Relaxed structures: AgAlO2

The amount of As in AgAlO2 was varied, by putting it in place of one Al atom in cells of 72, 32 and 16 atoms. In each cell the atoms and the lattice relaxed.

AgAlO2 (P63/mmc), relaxed in revTPSS (VASP):
{"group": "P6_3/mmc", "cell": {"a": 2.885, "c": 12.301}, "sites": [["Ag", "2c", "1/3", "2/3", 0.25], ["Al", "2a", 0, 0, 0], ["O", "4f", "1/3", "2/3", 0.0781]]}

As substituting for Al in AgAlO2 (P63/mmc), 5.56% As, relaxed in HSE06 (our DFT code):
{"group": "P-3m1", "cell": {"a": 8.722, "c": 12.243}, "sites": [["Ag", "6i", 0.1112, 0.5556, 0.2494], ["Ag", "6i", 0.1125, 0.2249, 0.2521], ["Ag", "6i", 0.2224, 0.4447, 0.749], ["Al", "1b", 0, 0, 0.5], ["Al", "2d", "1/3", "2/3", 0.4994], ["Al", "2d", "1/3", "2/3", 0.9984], ["Al", "6g", 0, 0.338, 0], ["Al", "6h", 0, 0.3336, 0.5], ["As", "1a", 0, 0, 0], ["O", "6i", 0.1109, 0.5555, 0.422], ["O", "6i", 0.111, 0.2219, 0.4229], ["O", "6i", 0.1121, 0.5561, 0.0768], ["O", "6i", 0.1214, 0.2428, 0.0814], ["O", "6i", 0.2223, 0.4446, 0.5772], ["O", "6i", 0.2223, 0.4446, 0.9205]]}

As substituting for Al in AgAlO2 (P63/mmc), 5.56% As, relaxed in PBEsol (our DFT code):
{"group": "P-3m1", "cell": {"a": 8.699, "c": 12.217}, "sites": [["Ag", "6i", 0.1113, 0.5556, 0.2497], ["Ag", "6i", 0.1125, 0.2251, 0.2523], ["Ag", "6i", 0.2223, 0.4447, 0.7492], ["Al", "1b", 0, 0, 0.5], ["Al", "2d", "1/3", "2/3", 0.4996], ["Al", "2d", "1/3", "2/3", 0.9989], ["Al", "6g", 0, 0.3377, 0], ["Al", "6h", 0, 0.3336, 0.5], ["As", "1a", 0, 0, 0], ["O", "6i", 0.111, 0.2219, 0.4224], ["O", "6i", 0.111, 0.5555, 0.4216], ["O", "6i", 0.112, 0.556, 0.0776], ["O", "6i", 0.1213, 0.2426, 0.0823], ["O", "6i", 0.2222, 0.4444, 0.9203], ["O", "6i", 0.2223, 0.4446, 0.5779]]}

As substituting for Al in AgAlO2 (P63/mmc), 5.56% As, relaxed in r2SCAN (our DFT code):
{"group": "P-3m1", "cell": {"a": 8.697, "c": 12.289}, "sites": [["Ag", "6i", 0.1113, 0.5556, 0.2495], ["Ag", "6i", 0.1125, 0.225, 0.2523], ["Ag", "6i", 0.2223, 0.4447, 0.7491], ["Al", "1b", 0, 0, 0.5], ["Al", "2d", "1/3", "2/3", 0.4995], ["Al", "2d", "1/3", "2/3", 0.9986], ["Al", "6g", 0, 0.3379, 0], ["Al", "6h", 0, 0.3336, 0.5], ["As", "1a", 0, 0, 0], ["O", "6i", 0.1109, 0.5555, 0.4222], ["O", "6i", 0.111, 0.2219, 0.423], ["O", "6i", 0.1121, 0.556, 0.0767], ["O", "6i", 0.1216, 0.2432, 0.0816], ["O", "6i", 0.2222, 0.4445, 0.9207], ["O", "6i", 0.2223, 0.4446, 0.5772]]}

As substituting for Al in AgAlO2 (P63/mmc), 12.5% As, relaxed in HSE06 (our DFT code):
{"group": "P-3m1", "cell": {"a": 5.868, "c": 12.269}, "sites": [["Ag", "2d", "1/3", "2/3", 0.749], ["Ag", "6i", 0.1683, 0.3365, 0.2522], ["Al", "1b", 0, 0, 0.5], ["Al", "3e", 0, 0.5, 0], ["Al", "3f", 0, 0.5, 0.5], ["As", "1a", 0, 0, 0], ["O", "2d", "1/3", "2/3", 0.5771], ["O", "2d", "1/3", "2/3", 0.9203], ["O", "6i", 0.1665, 0.3331, 0.4234], ["O", "6i", 0.1792, 0.3583, 0.0811]]}

As substituting for Al in AgAlO2 (P63/mmc), 12.5% As, relaxed in PBEsol (our DFT code):
{"group": "P-3m1", "cell": {"a": 5.847, "c": 12.251}, "sites": [["Ag", "2d", "1/3", "2/3", 0.7492], ["Ag", "6i", 0.1684, 0.3368, 0.2525], ["Al", "1b", 0, 0, 0.5], ["Al", "3e", 0, 0.5, 0], ["Al", "3f", 0, 0.5, 0.5], ["As", "1a", 0, 0, 0], ["O", "2d", "1/3", "2/3", 0.5776], ["O", "2d", "1/3", "2/3", 0.9204], ["O", "6i", 0.1665, 0.333, 0.4229], ["O", "6i", 0.1789, 0.3578, 0.0822]]}

As substituting for Al in AgAlO2 (P63/mmc), 12.5% As, relaxed in r2SCAN (our DFT code):
{"group": "P-3m1", "cell": {"a": 5.847, "c": 12.326}, "sites": [["Ag", "2d", "1/3", "2/3", 0.7491], ["Ag", "6i", 0.1683, 0.3367, 0.2525], ["Al", "1b", 0, 0, 0.5], ["Al", "3e", 0, 0.5, 0], ["Al", "3f", 0, 0.5, 0.5], ["As", "1a", 0, 0, 0], ["O", "2d", "1/3", "2/3", 0.5769], ["O", "2d", "1/3", "2/3", 0.9209], ["O", "6i", 0.1665, 0.333, 0.4236], ["O", "6i", 0.1791, 0.3583, 0.0814]]}

As substituting for Al in AgAlO2 (P63/mmc), 25% As, relaxed in HSE06 (our DFT code):
16
Lattice="2.9475 0 0 -1.4738 2.5526 0 0 0 24.9403" pbc="T T T"
As 0 0 0
O 0 1.702 1.247
Ag 0 1.702 3.346
O 0 1.702 5.455
Al 0 0 6.393
O 1.474 0.851 7.331
Ag 1.474 0.851 9.432
O 1.474 0.851 11.532
Al 0 0 12.47
O 0 1.702 13.408
Ag 0 1.702 15.509
O 0 1.702 17.61
Al 0 0 18.547
O 1.474 0.851 19.486
Ag 1.474 0.851 21.594
O 1.474 0.851 23.694

As substituting for Al in AgAlO2 (P63/mmc), 25% As, relaxed in PBEsol (our DFT code):
16
Lattice="2.9313 0 0 -1.4656 2.5386 0 0 0 24.9184" pbc="T T T"
As 0 0 0
O 0 1.692 1.274
Ag 0 1.692 3.354
O 0 1.692 5.451
Al 0 0 6.395
O 1.466 0.846 7.339
Ag 1.466 0.846 9.427
O 1.466 0.846 11.516
Al 0 0 12.459
O 0 1.692 13.403
Ag 0 1.692 15.491
O 0 1.692 17.579
Al 0 0 18.523
O 1.466 0.846 19.467
Ag 1.466 0.846 21.565
O 1.466 0.846 23.644

As substituting for Al in AgAlO2 (P63/mmc), 25% As, relaxed in r2SCAN (our DFT code):
16
Lattice="2.9339 0 0 -1.4669 2.5408 0 0 0 25.0702" pbc="T T T"
As 0 0 0
O 0 1.694 1.272
Ag 0 1.694 3.376
O 0 1.694 5.494
Al 0 0 6.435
O 1.467 0.847 7.376
Ag 1.467 0.847 9.485
O 1.467 0.847 11.594
Al 0 0 12.535
O 0 1.694 13.476
Ag 0 1.694 15.585
O 0 1.694 17.694
Al 0 0 18.635
O 1.467 0.847 19.576
Ag 1.467 0.847 21.694
O 1.467 0.847 23.798

As substituting for Al in AgAlO2 (P63/mmc), 25% As, relaxed in revTPSS (VASP):
16
Lattice="2.9309 0 0 -1.4654 2.5382 0 0 0 25.1948" pbc="T T T"
As 0 0 0
O 0 1.692 1.294
Ag 0 1.692 3.401
O 0 1.692 5.524
Al 0 0 6.473
O 1.465 0.846 7.421
Ag 1.465 0.846 9.535
O 1.465 0.846 11.649
Al 0 0 12.597
O 0 1.692 13.546
Ag 0 1.692 15.66
O 0 1.692 17.773
Al 0 0 18.722
O 1.465 0.846 19.671
Ag 1.465 0.846 21.794
O 1.465 0.846 23.901
